Relaxed structures: InAlO3

In InAlO3, every O atom was replaced by S or Se. Each began in the structure of InAlO3, and the atoms and the lattice relaxed within its symmetry.

InAlSe3 (R32), relaxed in PBEsol (VASP):
{"group": "R32", "cell": {"a": 6.667, "c": 17.835}, "sites": [["Al", "6c", 0, 0, 0.1017], ["In", "6c", 0, 0, 0.3974], ["Se", "9d", 0, 0.7184, 0], ["Se", "9e", 0, 0.3208, 0.5]]}
